Relaxed structures: Zr3Mn8Si

A uniaxial stress strained Zr3Mn8Si along [0001]. Positive strain is tensile. Indices refer to the conventional cell of the ordered crystal (P3m1). The atoms and the rest of the lattice relaxed, so that the only stress is the imposed one.

Zr3Mn8Si (P3m1), spin-polarized, relaxed in PBEsol (VASP):
{"group": "P3m1", "cell": {"a": 4.777, "c": 7.93}, "sites": [["Mn", "1a", 0, 0, 0.4983], ["Mn", "1a", 0, 0, 0.9896], ["Mn", "3d", 0.1741, 0.3483, 0.7444], ["Mn", "3d", 0.3416, 0.1708, 0.2566], ["Si", "1b", "1/3", "2/3", 0.4386], ["Zr", "1b", "1/3", "2/3", 0.0783], ["Zr", "1c", "2/3", "1/3", 0.5564], ["Zr", "1c", "2/3", "1/3", 0.9358]]}

Zr3Mn8Si (P3m1), -2.4% uniaxial strain along [0001], spin-polarized, relaxed in PBEsol (VASP):
{"group": "P3m1", "cell": {"a": 4.816, "c": 7.74}, "sites": [["Mn", "1a", 0, 0, 0.4992], ["Mn", "1a", 0, 0, 0.9868], ["Mn", "3d", 0.174, 0.348, 0.7441], ["Mn", "3d", 0.3405, 0.1702, 0.256], ["Si", "1b", "1/3", "2/3", 0.4423], ["Zr", "1b", "1/3", "2/3", 0.0778], ["Zr", "1c", "2/3", "1/3", 0.5562], ["Zr", "1c", "2/3", "1/3", 0.9374]]}

Zr3Mn8Si (P3m1), -1.2% uniaxial strain along [0001], spin-polarized, relaxed in PBEsol (VASP):
{"group": "P3m1", "cell": {"a": 4.796, "c": 7.835}, "sites": [["Mn", "1a", 0, 0, 0.4986], ["Mn", "1a", 0, 0, 0.9884], ["Mn", "3d", 0.1741, 0.3482, 0.7442], ["Mn", "3d", 0.3411, 0.1706, 0.2563], ["Si", "1b", "1/3", "2/3", 0.4405], ["Zr", "1b", "1/3", "2/3", 0.078], ["Zr", "1c", "2/3", "1/3", 0.5563], ["Zr", "1c", "2/3", "1/3", 0.9367]]}

Zr3Mn8Si (P3m1), +1.2% uniaxial strain along [0001], spin-polarized, relaxed in PBEsol (VASP):
{"group": "P3m1", "cell": {"a": 4.758, "c": 8.025}, "sites": [["Mn", "1a", 0, 0, 0.4981], ["Mn", "1a", 0, 0, 0.9907], ["Mn", "3d", 0.1741, 0.3482, 0.7447], ["Mn", "3d", 0.342, 0.171, 0.257], ["Si", "1b", "1/3", "2/3", 0.4364], ["Zr", "1b", "1/3", "2/3", 0.0787], ["Zr", "1c", "2/3", "1/3", 0.5563], ["Zr", "1c", "2/3", "1/3", 0.9349]]}

Zr3Mn8Si (P3m1), +2.4% uniaxial strain along [0001], other dimensions held, spin-polarized, relaxed in PBEsol (VASP) (doubtful):
{"group": "P3m1", "cell": {"a": 4.777, "c": 8.12}, "sites": [["Mn", "1a", 0, 0, 0.498], ["Mn", "1a", 0, 0, 0.9912], ["Mn", "3d", 0.1743, 0.3487, 0.7448], ["Mn", "3d", 0.3424, 0.1712, 0.2572], ["Si", "1b", "1/3", "2/3", 0.4355], ["Zr", "1b", "1/3", "2/3", 0.0794], ["Zr", "1c", "2/3", "1/3", 0.556], ["Zr", "1c", "2/3", "1/3", 0.9339]]}
